Relaxed structures: RhNiCu4

Films of RhNiCu4 with (110) faces were cut to different thicknesses. Each has the bulk's composition, and bare surfaces. The in-plane lattice was held at the bulk's, and all atoms relaxed.

RhNiCu4 (P4/mmm), relaxed in r2SCAN (VASP):
{"group": "P4/mmm", "cell": {"a": 2.581, "c": 10.589}, "sites": [["Cu", "2g", 0, 0, 0.3209], ["Cu", "2h", 0.5, 0.5, 0.1569], ["Ni", "1a", 0, 0, 0], ["Rh", "1d", 0.5, 0.5, 0.5]]}

RhNiCu4 (P4/mmm), relaxed in LDA (SIESTA):
{"group": "P4/mmm", "cell": {"a": 2.541, "c": 10.426}, "sites": [["Cu", "2g", 0, 0, 0.3208], ["Cu", "2h", 0.5, 0.5, 0.1572], ["Ni", "1a", 0, 0, 0], ["Rh", "1d", 0.5, 0.5, 0.5]]}

The (110) surface of RhNiCu4 (P4/mmm), 3.6 Å film, spin-polarized, relaxed in PBEsol (VASP):
12
Lattice="10.5756 0 0 0 3.6295 0 0 0 14.8147" pbc="T T F"
Cu 1.701 0 6.521
Cu 8.875 0 6.521
Cu 3.409 1.815 6.527
Cu 7.167 1.815 6.527
Rh 5.288 0 6.552
Ni 0 1.815 6.633
Ni 0 0 8.181
Cu 3.409 0 8.287
Cu 7.167 0 8.287
Cu 1.701 1.815 8.293
Rh 5.288 1.815 8.263
Cu 8.875 1.815 8.293

The (110) surface of RhNiCu4 (P4/mmm), 3.6 Å film, spin-polarized, relaxed in r2SCAN (VASP) (doubtful):
12
Lattice="10.5874 0 0 0 3.6505 0 0 0 14.8147" pbc="T T F"
Cu 1.714 0 6.523
Rh 5.294 0 6.536
Cu 8.873 0 6.523
Cu 3.408 1.825 6.521
Cu 7.179 1.825 6.521
Ni 0 1.825 6.629
Ni 0 0 8.186
Cu 3.408 0 8.294
Cu 7.179 0 8.294
Cu 1.714 1.825 8.292
Rh 5.294 1.825 8.279
Cu 8.873 1.825 8.292

The (110) surface of RhNiCu4 (P4/mmm), 3.6 Å film, spin-polarized, relaxed in LDA (SIESTA):
12
Lattice="10.4245 0 0 0 3.5941 0 0 0 14.8147" pbc="T T F"
Cu 1.664 0 6.526
Rh 5.212 0 6.546
Cu 8.761 0 6.526
Cu 3.353 1.797 6.535
Cu 7.072 1.797 6.535
Ni 0 1.797 6.639
Ni 0 0 8.176
Cu 3.353 0 8.279
Cu 7.072 0 8.279
Cu 1.664 1.797 8.289
Rh 5.212 1.797 8.269
Cu 8.761 1.797 8.289

The (110) surface of RhNiCu4 (P4/mmm), 5.4 Å film, spin-polarized, relaxed in PBEsol (VASP):
18
Lattice="10.5756 0 0 0 3.6295 0 0 0 16.6295" pbc="T T F"
Rh 5.288 0 6.468
Cu 3.412 1.815 6.538
Cu 7.163 1.815 6.538
Cu 1.685 0 6.551
Cu 8.891 0 6.551
Ni 0 1.815 6.642
Ni 0 0 8.315
Cu 3.443 0 8.315
Cu 7.132 0 8.315
Cu 1.719 1.815 8.315
Rh 5.288 1.815 8.315
Cu 8.856 1.815 8.315
Ni 0 1.815 9.987
Cu 1.685 0 10.078
Cu 8.891 0 10.078
Cu 3.412 1.815 10.092
Cu 7.163 1.815 10.092
Rh 5.288 0 10.161

The (110) surface of RhNiCu4 (P4/mmm), 5.4 Å film, spin-polarized, relaxed in r2SCAN (VASP) (doubtful):
18
Lattice="10.5874 0 0 0 3.6505 0 0 0 16.6295" pbc="T T F"
Cu 1.684 0 6.544
Rh 5.294 0 6.457
Cu 8.904 0 6.544
Cu 3.409 1.825 6.523
Cu 7.178 1.825 6.523
Ni 0 1.825 6.623
Ni 0 0 8.315
Cu 3.434 0 8.315
Cu 7.153 0 8.315
Cu 1.72 1.825 8.315
Rh 5.294 1.825 8.315
Cu 8.867 1.825 8.315
Ni 0 1.825 10.007
Cu 1.684 0 10.086
Cu 8.904 0 10.086
Cu 3.409 1.825 10.106
Cu 7.178 1.825 10.106
Rh 5.294 0 10.173

The (110) surface of RhNiCu4 (P4/mmm), 5.4 Å film, spin-polarized, relaxed in LDA (SIESTA) (doubtful):
18
Lattice="10.4245 0 0 0 3.5941 0 0 0 16.6295" pbc="T T F"
Rh 5.212 0 6.472
Cu 1.652 0 6.569
Cu 8.773 0 6.569
Cu 3.354 1.797 6.558
Cu 7.071 1.797 6.558
Ni 0 1.797 6.665
Ni 0 0 8.315
Cu 3.389 0 8.315
Cu 7.035 0 8.315
Cu 1.692 1.797 8.315
Rh 5.212 1.797 8.315
Cu 8.733 1.797 8.315
Ni 0 1.797 9.964
Cu 1.652 0 10.06
Cu 8.773 0 10.06
Cu 3.354 1.797 10.071
Cu 7.071 1.797 10.071
Rh 5.212 0 10.158

The (110) surface of RhNiCu4 (P4/mmm), 7.3 Å film, relaxed in PBEsol (VASP):
24
Lattice="10.5756 0 0 0 3.6295 0 0 0 18.4442" pbc="T T F"
Rh 5.288 0 6.458
Cu 3.409 1.815 6.529
Cu 7.167 1.815 6.529
Cu 1.68 0 6.578
Cu 8.896 0 6.578
Ni 0 1.815 6.68
Ni 0 0 8.327
Cu 3.452 0 8.308
Cu 7.124 0 8.308
Cu 1.716 1.815 8.341
Rh 5.288 1.815 8.269
Cu 8.859 1.815 8.341
Cu 1.716 0 10.103
Cu 8.859 0 10.103
Ni 0 1.815 10.117
Cu 3.452 1.815 10.137
Cu 7.124 1.815 10.137
Rh 5.288 0 10.175
Ni 0 0 11.764
Cu 3.409 0 11.915
Cu 7.167 0 11.915
Cu 1.68 1.815 11.867
Cu 8.896 1.815 11.867
Rh 5.288 1.815 11.987

The (110) surface of RhNiCu4 (P4/mmm), 7.3 Å film, relaxed in r2SCAN (VASP):
24
Lattice="10.5874 0 0 0 3.6505 0 0 0 18.4442" pbc="T T F"
Rh 5.294 0 6.436
Cu 3.405 1.825 6.517
Cu 7.182 1.825 6.517
Cu 1.681 0 6.57
Cu 8.907 0 6.57
Ni 0 1.825 6.673
Ni 0 0 8.324
Cu 3.455 0 8.301
Cu 7.132 0 8.301
Cu 1.721 1.825 8.339
Rh 5.294 1.825 8.262
Cu 8.867 1.825 8.339
Cu 1.721 0 10.105
Cu 8.867 0 10.105
Ni 0 1.825 10.12
Cu 3.455 1.825 10.143
Cu 7.132 1.825 10.143
Rh 5.294 0 10.182
Ni 0 0 11.772
Cu 3.405 0 11.927
Cu 7.182 0 11.927
Cu 1.681 1.825 11.875
Cu 8.907 1.825 11.875
Rh 5.294 1.825 12.008

The (110) surface of RhNiCu4 (P4/mmm), 7.3 Å film, relaxed in LDA (SIESTA):
24
Lattice="10.4245 0 0 0 3.5941 0 0 0 18.4442" pbc="T T F"
Rh 5.212 0 6.468
Cu 1.647 0 6.609
Cu 8.777 0 6.609
Cu 3.349 1.797 6.559
Cu 7.076 1.797 6.559
Ni 0 1.797 6.713
Ni 0 0 8.342
Cu 3.398 0 8.32
Cu 7.027 0 8.32
Rh 5.212 1.797 8.275
Cu 1.692 1.797 8.356
Cu 8.733 1.797 8.356
Cu 1.692 0 10.089
Cu 8.733 0 10.089
Ni 0 1.797 10.102
Cu 3.398 1.797 10.124
Cu 7.027 1.797 10.124
Rh 5.212 0 10.17
Ni 0 0 11.731
Cu 1.647 1.797 11.835
Cu 8.777 1.797 11.835
Cu 3.349 0 11.885
Cu 7.076 0 11.885
Rh 5.212 1.797 11.976
